Relaxed structures from a DFT study of S on O's site in TeO2 (P41212)

They can include metastable forms and reference structures, such as a clean host or a free molecule. Learned potentials proposed many of the starting structures, and made any amorphous part.

A periodic cell (O31STe16), relaxed in r2SCAN:
48
Lattice="-9.6885 0 0 0 -9.6885 0 -4.8443 -4.8443 7.7035" pbc="T T T"
O -3.083 -5.986 0.488
O -7.763 -5.849 0.512
O -7.963 -1.182 0.471
O -3.061 -1.131 0.523
O -4.199 -8.411 1.374
O -9.039 -3.551 1.379
O -4.155 -3.542 1.353
S -9.268 -8.286 1.669
Te -2.589 -7.115 1.916
Te -7.423 -2.309 1.888
Te -2.57 -2.305 1.923
Te -7.159 -6.919 1.962
O -6.141 -10.379 2.419
O -10.9 -5.564 2.438
O -5.98 -5.314 2.374
O -11.014 -10.458 2.538
O -8.547 -11.501 3.319
O -3.747 -11.501 3.321
O -3.702 -6.545 3.325
O -8.275 -6.391 3.412
Te -5.003 -9.87 3.827
Te -9.835 -9.911 3.896
Te -9.819 -4.963 3.856
Te -4.916 -4.894 3.885
O -11.421 -8.556 4.339
O -6.605 -8.546 4.315
O -6.602 -3.681 4.307
O -11.489 -3.744 4.362
O -10.302 -6.157 5.226
O -5.529 -6.097 5.194
O -10.42 -11.063 5.319
O -5.542 -10.968 5.26
Te -7.168 -12.274 5.729
Te -11.947 -7.419 5.739
Te -7.13 -7.446 5.745
Te -11.996 -12.294 5.777
O -13.245 -9.006 6.243
O -8.427 -9.017 6.249
O -13.341 -4.295 6.196
O -8.499 -4.166 6.236
O -6.07 -12.923 7.098
O -5.982 -8.02 7.131
O -10.949 -12.904 7.217
O -10.841 -7.955 7.168
Te -4.79 -4.885 7.569
Te -9.556 -14.427 7.695
Te -14.331 -9.569 7.677
Te -9.539 -9.538 7.679

A periodic cell (O31STe16, charge +2), relaxed in r2SCAN:
48
Lattice="-9.6885 0 0 0 -9.6885 0 -4.8443 -4.8443 7.7035" pbc="T T T"
Te -9.481 -4.683 0.037
Te -4.724 -4.717 0.017
O -7.902 -6.048 0.5
O -3.089 -6.035 0.488
O -3.041 -1.149 0.506
O -7.975 -0.955 0.845
S -8.562 -9.197 1.411
O -4.177 -8.425 1.421
O -4.123 -3.603 1.393
O -8.97 -3.519 1.428
Te -2.621 -7.1 1.961
Te -7.117 -6.918 1.982
Te -2.537 -2.263 1.959
Te -7.338 -2.34 2.18
O -6.167 -5.195 2.425
O -11.009 -5.528 2.475
O -11.083 -10.373 2.554
O -6.128 -10.418 2.587
O -8.525 -6.682 3.207
O -3.846 -6.501 3.303
O -3.745 -11.513 3.361
O -8.565 -11.471 3.505
Te -9.827 -5.012 3.844
Te -4.858 -4.771 3.757
Te -4.931 -9.85 3.927
Te -9.909 -9.835 3.907
O -6.603 -3.382 4.216
O -6.527 -8.475 4.344
O -11.364 -3.678 4.349
O -11.488 -8.475 4.36
O -5.688 -5.755 5.184
O -10.309 -6.147 5.266
O -10.47 -10.941 5.368
O -5.525 -10.867 5.401
Te -7.208 -12.119 5.735
Te -11.952 -12.28 5.775
Te -7.25 -7.554 5.801
Te -11.933 -7.399 5.827
O -13.355 -4.394 6.022
O -8.407 -9.109 6.263
O -13.209 -8.991 6.32
O -8.395 -4.106 6.251
O -5.988 -12.898 7.039
O -5.991 -7.96 7.137
Te -5.109 -4.932 7.084
O -10.898 -12.905 7.2
O -10.775 -7.946 7.209
Te -9.497 -14.389 7.682

A periodic cell (O31STe16, charge +4), relaxed in r2SCAN:
48
Lattice="-9.6885 0 0 0 -9.6885 0 -4.8443 -4.8443 7.7035" pbc="T T T"
Te -9.475 -4.711 0.106
Te -4.743 -4.722 0.097
O -2.964 -0.988 0.502
O -8.014 -6.129 0.585
O -3.091 -5.898 0.587
O -8.192 -1.051 0.989
O -4.266 -8.266 1.362
O -4.081 -3.475 1.397
S -8.925 -9.463 1.512
O -8.982 -3.59 1.538
Te -2.557 -2.273 1.812
Te -2.608 -7.094 1.952
Te -7.158 -6.928 2.058
O -10.311 -9.95 2.264
Te -7.284 -2.435 2.3
O -6.012 -5.35 2.36
O -6.044 -10.508 2.545
O -10.944 -5.612 2.481
O -3.445 -11.272 3.317
O -8.425 -6.601 3.39
O -3.736 -6.533 3.418
O -8.432 -11.478 3.669
Te -4.751 -4.851 3.779
Te -4.937 -9.833 3.92
Te -9.852 -4.997 3.894
Te -9.721 -9.705 4.218
O -6.624 -3.451 4.182
O -11.467 -3.718 4.303
O -11.379 -8.577 4.438
O -6.601 -8.569 4.365
O -5.742 -5.833 5.112
O -5.452 -10.969 5.322
O -10.34 -6.155 5.304
O -10.447 -10.995 5.363
Te -12.03 -12.303 5.714
Te -7.23 -12.109 5.678
Te -7.288 -7.569 5.787
Te -11.917 -7.432 5.88
O -3.776 -4.452 5.932
O -8.519 -4.017 6.19
O -8.495 -9.138 6.274
O -13.193 -9.003 6.396
Te -5.248 -5.027 6.948
O -6.058 -12.997 6.985
O -11.069 -12.975 7.182
O -6.079 -7.96 7.168
O -10.765 -7.93 7.276
Te -9.555 -14.308 7.668

A periodic cell (O31STe16, charge -2), relaxed in r2SCAN:
48
Lattice="-9.6885 0 0 0 -9.6885 0 -4.8443 -4.8443 7.7035" pbc="T T T"
Te -4.67 -4.729 0.035
O -7.596 -5.915 0.169
O -7.979 -1.224 0.456
O -2.971 -5.931 0.576
O -3.02 -1.01 0.609
O -4.236 -8.318 1.314
O -8.892 -3.677 1.326
O -4.071 -3.447 1.252
S -9.256 -8.235 1.578
Te -2.542 -7.159 1.948
Te -7.294 -6.697 1.906
Te -7.431 -2.334 1.9
Te -2.524 -2.228 1.958
O -5.819 -5.146 2.224
O -6.205 -10.339 2.437
O -11.023 -10.348 2.598
O -10.825 -5.803 2.593
O -8.607 -11.51 3.281
O -3.757 -11.45 3.303
O -3.692 -6.536 3.325
Te -5.083 -9.792 3.837
Te -4.849 -4.863 3.823
Te -9.797 -9.805 3.907
Te -9.634 -5.333 3.998
O -6.639 -3.642 4.215
O -11.306 -3.54 4.221
O -11.347 -8.393 4.317
O -6.638 -8.573 4.385
O -8.723 -7.017 4.39
O -5.647 -6.033 5.028
O -5.597 -10.971 5.228
O -10.422 -10.875 5.37
O -10.747 -5.858 5.475
Te -7.192 -12.304 5.684
Te -11.918 -12.249 5.674
Te -7.23 -7.474 5.8
Te -12.025 -7.422 5.79
O -13.302 -9.127 6.076
O -13.312 -4.34 6.154
O -8.456 -4.266 6.215
O -8.413 -9.06 6.267
O -6.051 -12.948 7.01
O -10.836 -12.913 7.068
O -5.887 -8.174 7.141
O -10.895 -8.051 7.166
Te -4.771 -4.899 7.509
Te -14.313 -9.637 7.601
Te -9.588 -14.387 7.693

A periodic cell (O31STe16, charge -1, atomic moments summing to 0.7 μB), relaxed in r2SCAN:
48
Lattice="-9.6885 0 0 0 -9.6885 0 -4.8443 -4.8443 7.7035" pbc="T T T"
Te -4.702 -9.582 0.01
O -7.597 -5.955 0.27
O -2.988 -5.913 0.527
O -8.006 -1.237 0.451
O -3.03 -1.081 0.586
O -4.188 -8.343 1.325
O -4.144 -3.488 1.327
O -8.933 -3.682 1.354
S -9.221 -8.279 1.623
Te -7.122 -6.937 1.829
Te -2.529 -7.093 1.927
Te -7.446 -2.337 1.887
Te -2.55 -2.271 1.968
O -5.966 -5.258 2.321
O -6.177 -10.355 2.419
O -11.044 -10.395 2.587
O -10.817 -5.694 2.551
O -8.596 -11.515 3.292
O -3.768 -11.474 3.329
O -3.685 -6.517 3.311
Te -5.053 -9.831 3.824
Te -4.904 -4.886 3.831
Te -9.823 -9.858 3.909
O -8.461 -6.646 3.993
Te -9.72 -5.118 3.995
O -6.633 -8.547 4.334
O -11.345 -8.432 4.342
O -6.622 -3.663 4.274
O -11.442 -3.629 4.269
O -5.562 -6.084 5.119
O -5.601 -10.953 5.242
O -10.427 -10.959 5.349
O -10.55 -5.966 5.476
Te -11.982 -12.275 5.728
Te -7.188 -12.291 5.712
Te -7.182 -7.388 5.709
Te -12.011 -7.417 5.782
O -13.269 -9.085 6.143
O -8.475 -8.972 6.224
O -13.34 -4.323 6.162
O -8.443 -4.251 6.238
O -10.882 -12.964 7.087
O -6.051 -12.913 7.059
O -5.928 -8.113 7.113
O -10.919 -8.015 7.205
Te -4.808 -4.893 7.525
Te -14.368 -9.582 7.599
Te -9.529 -9.525 7.69

A periodic cell (O31STe16, charge +1, atomic moments summing to 0.7 μB), relaxed in r2SCAN:
48
Lattice="-9.6885 0 0 0 -9.6885 0 -4.8443 -4.8443 7.7035" pbc="T T T"
Te -4.683 -9.575 0.001
O -3.063 -6.039 0.482
O -7.845 -5.929 0.512
O -3.058 -1.153 0.526
O -7.998 -1.17 0.551
O -4.181 -8.427 1.413
O -9.052 -3.57 1.435
O -4.088 -3.593 1.378
S -8.799 -8.798 1.545
Te -2.595 -7.119 1.956
Te -7.087 -6.824 1.99
Te -7.452 -2.305 1.978
Te -2.551 -2.282 1.96
O -6.098 -5.156 2.41
O -6.168 -10.39 2.478
O -10.95 -5.555 2.467
O -11.099 -10.369 2.58
O -3.778 -11.524 3.338
O -8.409 -6.512 3.309
O -3.79 -6.524 3.289
O -8.603 -11.486 3.394
Te -4.988 -9.866 3.847
Te -9.896 -9.877 3.934
Te -9.82 -4.972 3.852
Te -4.898 -4.809 3.858
O -6.573 -8.5 4.317
O -6.561 -3.559 4.347
O -11.447 -8.495 4.385
O -11.444 -3.693 4.354
O -5.588 -5.962 5.193
O -5.535 -10.898 5.33
O -10.299 -6.119 5.264
O -10.456 -11 5.372
Te -11.989 -12.291 5.791
Te -7.159 -12.202 5.779
Te -7.182 -7.48 5.762
Te -11.932 -7.385 5.816
O -13.377 -4.351 6.084
O -8.386 -9.068 6.256
O -13.218 -8.968 6.312
O -8.413 -4.133 6.293
O -5.987 -12.881 7.139
O -5.976 -7.966 7.131
O -10.929 -12.915 7.211
O -10.774 -7.948 7.196
Te -4.983 -4.923 7.313
Te -14.358 -9.539 7.696
Te -9.522 -9.548 7.699

A periodic cell (O31STe16, charge +3, atomic moments summing to 0.7 μB), relaxed in r2SCAN:
48
Lattice="-9.6885 0 0 0 -9.6885 0 -4.8443 -4.8443 7.7035" pbc="T T T"
Te -4.714 -4.711 0.035
Te -9.496 -4.672 0.064
O -3.068 -6.019 0.487
O -3.013 -1.097 0.497
O -7.979 -6.106 0.574
O -8.045 -1.01 0.865
S -8.549 -9.284 1.326
O -4.204 -8.374 1.412
O -4.096 -3.592 1.407
O -8.964 -3.531 1.465
Te -2.597 -7.098 1.942
Te -2.503 -2.218 1.938
Te -7.132 -6.88 2.063
Te -7.284 -2.419 2.284
O -6.097 -5.242 2.403
O -10.953 -10.326 2.478
O -10.999 -5.545 2.477
O -6.118 -10.451 2.576
O -8.491 -6.628 3.322
O -3.803 -6.502 3.328
O -3.672 -11.44 3.359
O -8.531 -11.485 3.555
Te -4.753 -4.787 3.733
Te -4.94 -9.83 3.917
Te -9.865 -4.985 3.875
Te -9.921 -9.82 3.964
O -6.613 -3.363 4.176
O -6.548 -8.465 4.325
O -11.428 -3.674 4.332
O -11.476 -8.513 4.383
O -5.7 -5.735 5.13
O -10.351 -6.134 5.284
O -10.485 -10.957 5.368
O -5.538 -10.861 5.377
Te -7.242 -12.078 5.701
Te -12.001 -12.289 5.773
Te -7.274 -7.57 5.799
Te -11.933 -7.425 5.856
O -13.39 -4.416 5.966
O -8.431 -4.068 6.228
O -8.411 -9.124 6.254
O -13.181 -9.026 6.359
O -6.007 -12.911 6.973
Te -5.195 -4.957 6.97
O -5.978 -7.941 7.115
O -10.971 -12.942 7.2
O -10.749 -7.939 7.224
Te -9.502 -14.362 7.68

A periodic cell (O31STe16, charge +3, atomic moments summing to 0.7 μB), relaxed in r2SCAN:
48
Lattice="-9.6885 0 0 0 -9.6885 0 -4.8443 -4.8443 7.7035" pbc="T T T"
O -3.024 -5.917 0.493
O -3.066 -1.104 0.5
O -7.992 -0.972 0.579
O -8.506 -6.811 0.743
O -8.927 -3.6 1.324
O -4.199 -8.319 1.419
S -9.35 -7.96 1.362
O -4.103 -3.528 1.4
Te -7.436 -2.208 1.899
Te -2.5 -2.227 1.888
Te -2.594 -7.027 1.957
O -10.96 -10.272 2.413
O -6.121 -10.283 2.525
O -6.018 -5.561 2.503
O -10.883 -5.545 2.464
Te -6.909 -7.261 2.593
O -8.603 -11.473 3.324
O -3.658 -11.486 3.356
O -3.675 -6.457 3.406
O -8.305 -6.598 3.649
Te -4.814 -9.934 3.827
Te -9.841 -9.846 3.873
Te -9.854 -4.895 3.899
Te -4.873 -4.773 3.895
O -6.582 -3.548 4.185
O -11.388 -8.479 4.323
O -6.447 -8.163 4.334
O -11.402 -3.63 4.337
O -10.395 -10.93 5.307
O -5.543 -10.841 5.296
O -10.371 -6.041 5.303
O -5.561 -5.832 5.299
Te -7.178 -12.227 5.668
Te -11.954 -12.238 5.791
Te -11.908 -7.387 5.765
Te -7.269 -7.21 5.845
O -13.294 -4.264 6.089
O -8.31 -8.904 6.233
O -8.498 -4.109 6.212
O -13.168 -9.086 6.315
O -6.038 -12.927 6.985
O -5.932 -7.822 7.1
O -10.896 -12.783 7.232
O -10.761 -7.914 7.166
Te -4.833 -4.912 7.373
Te -4.825 -9.383 7.58
Te -9.575 -14.298 7.693
Te -9.468 -9.464 7.668

A periodic cell (O31STe16, charge +2), relaxed in r2SCAN:
48
Lattice="-9.6885 0 0 0 -9.6885 0 -4.8443 -4.8443 7.7035" pbc="T T T"
O -3.053 -5.984 0.508
O -7.982 -1.134 0.509
O -3.069 -1.111 0.518
O -8.408 -6.708 0.913
O -4.261 -8.382 1.404
O -8.976 -3.675 1.377
O -4.082 -3.568 1.39
S -9.295 -7.991 1.47
Te -7.445 -2.307 1.889
Te -2.505 -2.256 1.886
Te -2.618 -7.114 1.963
O -10.922 -10.298 2.408
Te -7.011 -7.299 2.439
O -6.045 -5.583 2.439
O -6.112 -10.378 2.477
O -10.909 -5.614 2.477
O -8.589 -11.51 3.311
O -3.645 -11.5 3.352
O -3.713 -6.522 3.399
O -8.255 -6.611 3.689
Te -4.873 -9.952 3.816
Te -9.822 -9.879 3.887
Te -9.861 -4.969 3.895
Te -4.928 -4.876 3.859
O -6.625 -3.635 4.196
O -6.482 -8.306 4.305
O -11.426 -3.692 4.322
O -11.401 -8.569 4.37
O -10.386 -11.016 5.281
O -5.554 -10.918 5.267
O -10.394 -6.112 5.296
O -5.576 -5.933 5.284
Te -7.194 -12.288 5.665
Te -11.975 -12.284 5.765
Te -11.931 -7.457 5.794
Te -7.204 -7.307 5.775
O -13.276 -4.306 6.101
O -8.335 -8.993 6.232
O -8.504 -4.174 6.219
O -13.136 -9.173 6.392
O -6.036 -12.959 6.973
O -5.917 -7.91 7.098
O -10.911 -12.847 7.2
O -10.762 -7.942 7.187
Te -4.785 -4.874 7.44
Te -4.832 -9.474 7.614
Te -9.595 -14.378 7.689
Te -9.468 -9.526 7.672

A periodic cell (O63STe32), relaxed in r2SCAN:
96
Lattice="0 9.6885 -7.7035 9.6885 0 -7.7035 -9.6885 0 -7.7035" pbc="T T T"
O -1.326 8.934 -20.545
O 1.149 7.92 -19.777
Te -0.143 9.482 -19.186
O -1.769 5.964 -18.735
O 4.144 8.41 -17.869
O -0.685 8.325 -17.766
Te -2.276 7.089 -17.305
Te 2.539 7.134 -17.346
O -3.626 5.473 -16.833
O 1.221 5.549 -16.845
O -1.218 6.476 -15.87
O 3.661 6.592 -15.932
Te -4.72 4.961 -15.389
Te 0.192 4.971 -15.377
Te 4.97 5.003 -15.405
O -3.092 3.705 -14.883
O 1.96 3.894 -14.867
O -7.943 8.493 -14.931
O -3.1 8.512 -14.913
O 1.75 8.552 -14.887
O 6.613 8.588 -14.858
O -4.185 6.1 -13.988
O 0.641 6.159 -13.986
O 5.51 6.172 -14.045
S 0.432 1.422 -13.757
Te -2.6 2.565 -13.466
Te -7.414 7.393 -13.494
Te -2.57 7.392 -13.492
Te 2.281 7.421 -13.477
Te 7.108 7.411 -13.466
Te 2.542 2.809 -13.423
O -6.126 4.171 -12.966
O 3.722 4.394 -12.978
O -6.134 9.01 -12.986
O -1.244 8.98 -13.031
O 3.571 9.019 -12.958
O -1.22 4.125 -12.941
O 6.001 3.129 -12.074
O 5.94 7.901 -12.058
O -3.686 7.956 -12.079
O 1.167 7.959 -12.057
O -3.715 3.113 -12.049
O 1.403 3.342 -11.997
Te -5.007 9.541 -11.571
Te -0.161 9.541 -11.594
Te 4.713 9.536 -11.552
Te -5.019 4.707 -11.54
Te -0.144 4.749 -11.531
Te 9.53 4.685 -11.54
Te 4.802 4.795 -11.468
O -6.573 1.173 -11.053
O 3.084 1.165 -11.05
O -6.625 5.997 -11.051
O -1.74 1.137 -11.017
O -1.815 5.967 -11.047
O 3.172 6.039 -11.02
O 8.976 3.526 -10.167
O -0.621 3.556 -10.152
O 4.182 3.59 -10.166
O -0.721 8.407 -10.2
O -5.574 3.587 -10.124
O 4.173 8.455 -10.103
Te 7.358 2.225 -9.7
Te -7.131 2.262 -9.626
Te -2.263 2.287 -9.622
Te 2.561 2.291 -9.635
Te -2.332 7.104 -9.639
Te 2.581 7.141 -9.608
O 6.056 0.631 -9.168
O -3.576 0.703 -9.105
O 1.279 0.692 -9.089
O -3.611 5.52 -9.141
O 1.279 5.52 -9.11
O 8.477 1.6 -8.337
O -6.034 1.721 -8.196
O 3.7 1.75 -8.231
O -1.154 1.759 -8.197
O -1.18 6.572 -8.245
O 3.692 6.596 -8.192
Te 0.075 9.663 -7.862
Te -4.7 0.14 -7.701
Te 0.144 0.149 -7.69
Te 4.969 0.141 -7.708
Te 0.143 4.981 -7.708
O -3.106 3.708 -7.196
O 1.735 3.68 -7.183
O -4.168 1.269 -6.291
O 0.661 1.272 -6.266
O 5.476 1.292 -6.304
O 0.66 6.119 -6.298
Te -2.562 2.581 -5.783
Te 2.276 2.56 -5.767
O -1.259 4.168 -5.278
O 1.164 3.09 -4.342
O -1.826 1.124 -3.439
O 1.256 0.563 -1.5

A periodic cell (O63STe32, charge +2), relaxed in r2SCAN:
96
Lattice="0 9.6885 -7.7035 9.6885 0 -7.7035 -9.6885 0 -7.7035" pbc="T T T"
O -1.391 8.962 -20.521
O 1.13 7.86 -19.641
Te -0.208 9.525 -19.172
Te 4.76 9.518 -19.185
O -1.763 6.041 -18.734
O -0.717 8.415 -17.72
O 4.231 8.44 -17.739
Te -2.289 7.127 -17.279
Te 2.564 7.151 -17.282
O -3.604 5.497 -16.806
O 1.287 5.548 -16.806
O -1.18 6.531 -15.869
O 3.722 6.564 -15.919
O -5.993 6.628 -15.841
Te -4.715 4.97 -15.381
Te 0.162 4.996 -15.388
Te 4.952 4.955 -15.382
O -3.1 3.636 -14.917
O 1.8 3.634 -14.892
O -3.128 8.469 -14.89
O 1.726 8.515 -14.874
O 6.598 8.549 -14.883
O -7.912 8.722 -14.591
S 1.15 0.474 -14.007
O 5.52 6.093 -14.021
O -4.143 6.048 -13.942
O 0.674 6.078 -13.945
Te -2.613 2.54 -13.464
Te -2.561 7.376 -13.461
Te 2.591 2.774 -13.419
Te 7.101 7.421 -13.442
Te 2.262 7.459 -13.418
Te -7.358 7.318 -13.252
O -1.295 4.121 -12.951
O -6.171 4.211 -12.95
O -1.314 9.055 -13.029
O 3.523 4.467 -12.92
O 3.507 9.045 -12.928
O -6.102 8.905 -12.821
O 1.179 3.016 -12.183
O -3.752 3.083 -12.06
O 5.901 3.184 -12.115
O 5.877 7.879 -12.075
O -3.67 7.893 -12.021
O 1.073 8.027 -12.036
Te -0.128 9.672 -11.723
Te -0.131 4.647 -11.573
Te -5.007 4.69 -11.559
Te 9.492 4.731 -11.549
Te 4.738 4.851 -11.479
Te 4.694 9.546 -11.544
O -6.554 1.233 -11.1
O -1.713 5.991 -11.051
O -6.587 6.105 -11.074
O -1.769 1.154 -11.023
O 3.171 1.175 -11.025
O 3.122 6.134 -11.009
O -0.638 3.53 -10.15
O 4.138 3.678 -10.152
O -0.822 8.712 -10.191
O -5.625 3.632 -10.113
O 8.931 3.622 -10.128
O 4.131 8.508 -10.07
Te 7.306 2.36 -9.745
Te -7.127 2.275 -9.646
Te -2.278 2.281 -9.597
Te 2.572 2.272 -9.621
Te -2.426 6.97 -9.62
Te 2.572 7.174 -9.547
O -3.544 0.669 -9.083
O 1.311 0.676 -9.09
O 6.134 0.685 -9.123
O -3.587 5.418 -9.147
O 1.3 5.525 -9.128
O 8.546 1.656 -8.413
Te -0.256 9.615 -8.352
O -6.024 1.683 -8.252
O -1.164 6.599 -8.282
O -1.131 1.758 -8.201
O 3.734 1.789 -8.221
Te -4.685 0.117 -7.692
Te 0.137 0.148 -7.712
Te 4.984 0.155 -7.713
Te 0.18 5.002 -7.706
O -3.134 3.673 -7.222
O 1.729 3.699 -7.182
O -4.183 1.251 -6.269
O 0.669 1.256 -6.277
O 5.494 1.258 -6.268
O 0.703 6.203 -6.347
Te -2.602 2.591 -5.769
Te 2.259 2.578 -5.755
O -1.317 4.212 -5.261
O 1.116 3.107 -4.354
O -1.857 1.321 -3.493
O 1.201 0.481 -1.675

A periodic cell (O63STe32, charge +4), relaxed in r2SCAN:
96
Lattice="0 9.6885 -7.7035 9.6885 0 -7.7035 -9.6885 0 -7.7035" pbc="T T T"
O -0.545 9.483 -20.854
O 1.279 7.846 -19.488
O -1.771 6.056 -18.799
O 4.203 8.451 -17.817
O -0.604 8.421 -17.746
Te -2.286 7.139 -17.353
Te 2.579 7.116 -17.311
O -3.621 5.571 -16.872
O 1.333 5.502 -16.806
O 3.786 6.552 -15.954
O -1.174 6.551 -15.942
O -5.97 6.693 -15.864
Te -4.697 5.04 -15.405
Te 0.139 5.022 -15.419
O 1.709 8.542 -14.957
O 6.608 8.564 -14.998
O -3.084 3.729 -14.936
O -3.117 8.502 -14.948
O 1.681 3.56 -14.831
O -8.18 8.611 -14.46
O -4.134 6.118 -13.968
O 0.677 6.114 -13.99
O 5.582 6.103 -14.045
S 0.782 0.235 -13.91
Te 7.047 7.356 -13.631
Te -2.604 2.568 -13.533
Te -2.563 7.42 -13.51
Te 2.232 7.487 -13.492
Te 2.509 2.757 -13.368
Te -7.295 7.279 -13.164
O -1.305 9.136 -13.114
O -6.122 4.182 -12.989
O 3.575 4.364 -12.978
O 3.555 9.047 -13.016
O -1.262 4.116 -12.947
O -6.106 8.93 -12.896
O 6.099 8.068 -12.192
O -3.72 3.025 -12.078
O 5.93 3.209 -12.124
O -3.654 7.957 -12.065
O 1.059 8.098 -12.122
O 1.216 3.085 -12.044
Te -4.972 4.634 -11.565
Te 9.503 4.756 -11.602
Te 4.675 9.596 -11.6
Te -0.157 4.701 -11.546
Te 4.745 4.839 -11.508
Te -4.924 9.534 -11.542
Te 0.169 0.051 -11.093
O -6.59 1.194 -11.104
O -1.744 6.011 -11.081
O -6.545 6.069 -11.109
O 3.142 1.22 -11.029
O 3.098 6.017 -11.011
O -1.53 1.127 -10.94
O -0.839 8.768 -10.304
O 4.202 3.638 -10.158
O 8.92 3.642 -10.181
O 4.2 8.418 -10.204
O -5.608 3.599 -10.113
O -0.64 3.589 -10.101
Te 7.3 2.415 -9.836
Te 2.627 2.405 -9.669
Te -7.166 2.249 -9.647
Te -2.238 2.291 -9.595
Te -2.472 6.956 -9.641
Te 2.606 7.167 -9.596
O 1.108 0.684 -9.182
O 6.076 0.734 -9.225
O -3.596 5.377 -9.192
O -3.566 0.701 -9.139
O 1.305 5.599 -9.065
O 8.529 1.645 -8.533
Te -0.35 9.579 -8.529
O -1.234 6.602 -8.275
O -6.075 1.681 -8.237
O 3.657 1.788 -8.229
O -1.186 1.777 -8.126
Te 4.955 0.202 -7.799
Te -4.681 0.136 -7.73
Te 0.041 0.11 -7.674
Te -4.741 4.922 -7.735
Te 0.212 4.995 -7.653
O -3.143 3.692 -7.256
O 1.754 3.688 -7.221
O 5.521 1.298 -6.368
O 0.671 1.226 -6.294
O -4.191 1.278 -6.306
O 0.709 6.114 -6.215
Te -2.593 2.595 -5.799
Te 2.294 2.594 -5.776
O -1.321 4.243 -5.308
O 1.117 3.127 -4.409
Te -0.108 0.075 -4.128
O -1.873 1.365 -3.591
O 1.234 0.465 -1.624

A periodic cell (O63STe32, charge -2), relaxed in r2SCAN:
96
Lattice="0 9.6885 -7.7035 9.6885 0 -7.7035 -9.6885 0 -7.7035" pbc="T T T"
O -1.297 9.016 -20.462
O 1.171 7.928 -19.769
Te 4.663 9.606 -19.251
Te -0.097 9.57 -19.135
O -1.665 6.012 -18.715
O 4.217 8.421 -17.852
O -0.669 8.418 -17.709
Te 2.589 7.169 -17.396
Te -2.208 7.099 -17.27
O 1.201 5.618 -16.972
O -3.514 5.425 -16.785
O 3.647 6.572 -15.961
O -1.136 6.499 -15.854
Te -4.638 4.909 -15.377
Te 0.312 4.948 -15.446
O 2.085 3.87 -15.219
O -3.057 8.442 -14.871
O -7.863 8.519 -14.926
O 1.757 8.556 -14.873
O -3.019 3.668 -14.802
O 6.799 8.719 -14.828
O 5.659 6.305 -14.234
O -4.173 6.055 -13.96
O 0.783 6.098 -14.039
S 0.484 1.492 -13.774
Te 2.425 3.039 -13.466
Te -7.392 7.402 -13.481
Te 2.324 7.415 -13.48
Te 7.205 7.484 -13.488
Te -2.556 2.482 -13.4
Te -2.524 7.353 -13.414
O 3.906 4.59 -13.15
O -6.083 4.146 -12.969
O -6.119 9.006 -12.952
O -1.216 8.963 -12.988
O 3.592 9.028 -12.967
O -1.178 3.904 -12.797
O 6.043 3.145 -12.113
O 1.194 7.943 -12.061
O 5.97 7.882 -12.101
O -3.678 7.984 -12.072
O -3.702 3.062 -12.003
Te -4.951 4.696 -11.568
Te -0.094 9.548 -11.587
Te 4.74 9.523 -11.56
Te 4.858 4.819 -11.541
Te 0.024 4.334 -11.392
O -1.709 6.164 -11.181
O -6.509 1.185 -11.108
O 0.907 2.663 -11.062
O -6.549 6.046 -11.101
O 3.159 6.033 -11.085
O 3.052 1.087 -10.972
O -1.666 1.253 -10.983
O 4.129 3.602 -10.334
O -5.557 3.631 -10.139
O 9.045 3.574 -10.146
O 4.148 8.43 -10.136
O -0.663 8.492 -10.146
O -1.095 3.856 -9.904
Te 7.408 2.233 -9.697
Te -2.286 7.119 -9.714
Te -7.053 2.252 -9.634
Te 2.486 2.266 -9.609
Te 2.603 7.085 -9.629
Te -2.337 2.276 -9.545
O -3.582 5.527 -9.253
O -8.353 0.561 -9.2
O 6.106 0.682 -9.17
O -3.48 0.473 -9.122
O 1.292 5.438 -9.128
O 1.252 0.685 -9.049
O 8.558 1.613 -8.368
O -5.846 1.668 -8.342
O 3.745 6.517 -8.251
O -1.132 6.57 -8.294
O 3.741 1.621 -8.21
O -1.166 1.745 -8.153
Te 0.153 9.684 -7.85
Te -4.642 5.04 -7.757
Te -4.636 0.066 -7.697
Te 4.989 0.156 -7.715
Te 0.109 5.012 -7.716
Te 0.123 0.128 -7.643
O -3.018 3.749 -7.203
O 1.727 3.698 -7.115
O -4.046 1.246 -6.35
O 5.448 1.28 -6.267
O 0.672 6.182 -6.342
O 0.658 1.255 -6.237
Te -2.502 2.591 -5.803
Te 2.306 2.556 -5.758
O -1.214 4.187 -5.258
O 1.207 3.077 -4.315
Te -0.092 4.708 -3.836
O -1.759 1.173 -3.46
